Relaxed structures: MnFeS2

Sheets with different numbers of (001) layers were taken from layered MnFeS2, stacked as in the bulk. Each sheet stands free in vacuum, and its atoms and in-plane lattice relaxed.

MnFeS2 (P-4m2), spin-polarized, relaxed in rVV10 (doubtful):
{"group": "P-4m2", "cell": {"a": 3.758, "c": 5.094}, "sites": [["Fe", "1b", 0.5, 0.5, 0], ["Mn", "1a", 0, 0, 0], ["S", "2g", 0, 0.5, 0.2525]]}

A sheet of MnFeS2 (P-4m2), 1 layer, spin-polarized, relaxed in rVV10 (doubtful):
4
Lattice="3.7388 0 0 0 3.7388 0 0 0 15.5719" pbc="T T F"
S 1.869 0 6.482
Mn 0 0 7.786
Fe 1.869 1.869 7.786
S 0 1.869 9.09

A sheet of MnFeS2 (P-4m2), 2 layers, spin-polarized, relaxed in rVV10 (doubtful):
8
Lattice="3.7459 0 0 0 3.7459 0 0 0 20.6674" pbc="T T F"
S 1.873 0 6.458
Mn 0 0 7.757
Fe 1.873 1.873 7.758
S 0 1.873 9.053
S 1.873 0 11.614
Mn 0 0 12.911
Fe 1.873 1.873 12.909
S 0 1.873 14.209

A sheet of MnFeS2 (P-4m2), 4 layers, spin-polarized, relaxed in rVV10 (doubtful):
16
Lattice="3.7511 0 0 0 3.7511 0 0 0 30.8584" pbc="T T F"
S 1.876 0 6.449
Mn 0 0 7.745
Fe 1.876 1.876 7.746
S 0 1.876 9.038
S 1.876 0 11.583
Mn 0 0 12.873
Fe 1.876 1.876 12.873
S 0 1.876 14.163
S 1.876 0 16.696
Mn 0 0 17.985
Fe 1.876 1.876 17.985
S 0 1.876 19.276
S 1.876 0 21.82
Mn 0 0 23.113
Fe 1.876 1.876 23.112
S 0 1.876 24.409
